Trigonal Bi4Sb2Se3 from first principles

Bi4Sb2Se3 was derived from Bi4As2Se3 (P-3m1) by replacing As by Sb.

Method
Structure relaxed by HSE06+D3 in the program VASP. Relaxed separately: r2SCAN+D3(BJ) (VASP) and the machine-learned potential MACE-MPA-0+D3(BJ).

Computing times, on virtual CPUs of a shared Intel Xeon server
Method | k-points | One run
HSE06+D3 (VASP) | 4×4×1 | not given
r2SCAN+D3(BJ) (VASP) | 8×8×2 | not given
GLLB-SC (GPAW) | 8×8×2 | 2 min on 2 CPUs
TASK (VASP) | 8×8×2 | not given
HSE12 (VASP) | 4×4×1 | not given
MACE-MPA-0+D3(BJ) | n/a | under 1 s on 1 CPU
One run is the wall time to compute the 9-atom cell from scratch, at fixed geometry with those k-points, plus any analysis of its bands, orbitals and charges, which differs between methods. Semilocal runs correct the energies, forces and stresses of HSE06+D3 (VASP) for a coarse k-mesh, and a single run's time leaves them out.

Spin-orbit coupling is left out of the properties listed below, though the crystal holds Bi and Sb. HSE06+D3 (VASP): In tests on layered crystals, this functional mostly had a layer's own lattice within 1%, but put the layers 2 to 3% too far apart. The HSE06+D3 k-mesh is coarse, which can put its gap about 0.05 eV off.

Structure
The crystal is trigonal (P-3m1). Its primitive cell in JSON:
{"lattice_angstrom": [[3.7066, 0.0, -2.14], [-3.7066, 0.0, -2.14], [0.0, 17.0114, 0.0]], "species": ["Sb", "Sb", "Se", "Se", "Se", "Bi", "Bi", "Bi", "Bi"], "fractional": [[0.3333, 0.6667, 0.7884], [0.6667, 0.3333, 0.2116], [0.0, 0.0, 0.0], [0.3333, 0.6667, 0.4203], [0.6667, 0.3333, 0.5797], [0.0, 0.0, 0.3359], [0.0, 0.0, 0.6641], [0.3333, 0.6667, 0.1095], [0.6667, 0.3333, 0.8905]]}

Properties
Band gap (eV): HSE06+D3 gives 0.72, r2SCAN+D3(BJ) gives 0.59
Formation energy (eV/atom): r2SCAN+D3(BJ) gives −0.185, MACE-MPA-0+D3(BJ) gives −0.196
Volume per atom (Å³): HSE06+D3 gives 29.99, r2SCAN+D3(BJ) gives 30.07, MACE-MPA-0+D3(BJ) gives 29.68
Bulk modulus (GPa): MACE-MPA-0+D3(BJ) gives 41

In HSE06+D3 the gap is indirect. Local-orbital LDA in the program PySCF disagrees on the band gap, giving 0.32 eV. LDA in the program GPAW disagrees on the band gap, giving 0.34 eV.

Stability
At 0 K, MACE-MPA-0+D3(BJ) finds no imaginary vibration in a supercell of 36 atoms.